Pb2SSe (Pmn21)

The starting structure is that of PbSe (Pnma), with 1/2 of the Se replaced by S in one ordered arrangement.

Method
We optimised the atoms and lattice with plane-wave PBEsol in GPAW, keeping the symmetry. We then ran the hybrid HSEsol (VASP), r2SCAN (GPAW) and PBE (Quantum ESPRESSO) on the result.

Computing times, on virtual CPUs of a shared server
Method | k-points | One run
PBEsol (GPAW) | 6×2×6 | 2.8 min on 2 CPUs
PBE (Quantum ESPRESSO) | 6×2×6 | not given
r2SCAN (GPAW) | 6×2×6 | 9.1 min on 2 CPUs
HSEsol (VASP) | 3×1×3 | not given
One run is the wall time to compute the 8-atom cell from scratch, at fixed geometry with those k-points, plus any analysis of its bands, orbitals and charges, which differs between methods.

Spin-orbit coupling is left out of the properties listed below, though the crystal holds Pb. The formation energy's elemental references include the S8 molecule.

Properties
Property | Method and value
Band gap (eV) | PBEsol gives 0.10, HSEsol gives 0.56, r2SCAN gives 0.46, PBE gives 0.25
Formation energy (eV/atom) | PBEsol gives −0.534
Volume per atom (Å³) | PBEsol gives 26.99
Highest TO phonon at Γ (cm⁻¹) | PBEsol gives 179

The PBEsol gap is so narrow that the bands may be crossed or inverted.

Experiment
The measured band gap is 0.325 eV at 300 K (quoted by Dudarev, 2023; on samples of about this composition whose sites are disordered), while HSEsol gives 0.56 eV.

Stability
The polar vibrations of monochalcogenides of Ge, Sn or Pb are sensitive to the pseudopotential, the basis and, with a narrow gap or none, the k-mesh. Under one functional, two programs can differ on them by tens of cm⁻¹, and even on whether the cell is stable, so a difference between methods needn't come from the functional. At 0 K, PBEsol finds no imaginary vibration at the zone centre. The machine-learned potential PET-OMAD-S relaxes the crystal into a higher symmetry, or very nearly so.

Structure
data_Pb2SSe
_symmetry_space_group_name_H-M 'Pmn21'
_symmetry_Int_Tables_number 31
_cell_length_a 4.237
_cell_length_b 12.013
_cell_length_c 4.241
_cell_angle_alpha 90
_cell_angle_beta 90
_cell_angle_gamma 90
loop_
_atom_site_label
_atom_site_fract_x
_atom_site_fract_y
_atom_site_fract_z
S1 0 0.6223 0.2591
Se1 0 0.1247 0.2541
Pb1 0 0.8698 0.2477
Pb2 0 0.3796 0.2391